Relaxed structures: Cu3S2Se

In Cu3S2Se, every S atom was replaced by O or Te. Each began in the structure of Cu3S2Se, and the atoms and the lattice relaxed within its symmetry.

Cu3S2Se (P-6m2), unstable to distortion according to a learned potential, relaxed in PBEsol (GPAW):
{"group": "P-6m2", "cell": {"a": 3.809, "c": 16.602}, "sites": [["Cu", "1d", "1/3", "2/3", 0.5], ["Cu", "1e", "2/3", "1/3", 0], ["Cu", "2h", "1/3", "2/3", 0.1397], ["Cu", "2i", "2/3", "1/3", 0.3631], ["S", "1c", "1/3", "2/3", 0], ["S", "1f", "2/3", "1/3", 0.5], ["S", "2g", 0, 0, 0.1785], ["Se", "2g", 0, 0, 0.3142]]}
